Relaxed structures: KScHf2O6

In KScHf2O6, every Hf atom was replaced by Zr or Ru. Each began in the structure of KScHf2O6, and the atoms and the lattice relaxed within its symmetry.

KScRu2O6 (Amm2), held on the lattice of KScHf2O6, spin-polarized, relaxed in PBE (VASP):
{"group": "Amm2", "cell": {"a": 8.2, "b": 5.704, "c": 5.986}, "sites": [["K", "2a", 0, 0, 0.9998], ["O", "2a", 0, 0, 0.5003], ["O", "2b", 0.5, 0, 0.4705], ["O", "8f", 0.2827, 0.2327, 0.2097], ["Ru", "4c", 0.2437, 0, 0.5017], ["Sc", "2b", 0.5, 0, 0.1468]]}
